Relaxed structures: PrFe2GaSb

Films of PrFe2GaSb with (100) faces were cut to different thicknesses. Each has the bulk's composition, and bare surfaces. Indices refer to the conventional cell of the ordered crystal (I4mm). The in-plane lattice was held at the bulk's, and all atoms relaxed.

The (100) surface of PrFe2GaSb (I4mm), 4.1 Å film, relaxed in LDA (VASP) (doubtful):
10
Lattice="10.2394 0 0 0 4.1475 0 0 0 15.0448" pbc="T T F"
Sb 1.353 2.074 5.746
Ga 8.854 2.074 6.228
Fe 2.436 0 6.919
Pr 5.156 2.074 6.898
Fe 7.799 0 7.192
Fe 2.68 2.074 7.852
Pr 0.037 0 8.146
Fe 7.556 2.074 8.126
Ga 3.734 0 8.817
Sb 6.473 0 9.299

The (100) surface of PrFe2GaSb (I4mm), 6.1 Å film, relaxed in LDA (VASP) (doubtful):
15
Lattice="10.2394 0 0 0 4.1475 0 0 0 17.0896" pbc="T T F"
Sb 1.433 2.074 6.043
Fe 2.57 0 6.538
Pr 4.544 2.074 6.487
Ga 8.923 2.074 6.532
Fe 8.259 0 7.484
Pr 0.502 0 8.545
Ga 3.544 0 8.545
Sb 6.089 0 8.545
Fe 2.493 2.074 8.545
Fe 7.591 2.074 8.545
Fe 8.259 0 9.606
Fe 2.57 0 10.552
Pr 4.544 2.074 10.603
Ga 8.923 2.074 10.557
Sb 1.433 2.074 11.047

The (100) surface of PrFe2GaSb (I4mm), 8.2 Å film, relaxed in LDA (VASP) (doubtful):
20
Lattice="10.2394 0 0 0 4.1475 0 0 0 19.1344" pbc="T T F"
Sb 1.558 2.074 5.724
Ga 8.952 2.074 5.909
Fe 7.861 0 6.844
Pr 4.977 2.074 6.817
Fe 2.514 0 6.959
Fe 7.693 2.074 7.831
Fe 2.569 2.074 8.004
Pr 10.16 0 8.155
Sb 6.494 0 8.907
Ga 3.538 0 9.042
Ga 8.658 2.074 10.092
Sb 1.374 2.074 10.227
Pr 5.04 2.074 10.979
Fe 7.689 0 11.13
Fe 2.573 0 11.303
Fe 7.634 2.074 12.175
Pr 10.097 0 12.317
Fe 2.742 2.074 12.29
Ga 3.832 0 13.225
Sb 6.678 0 13.41
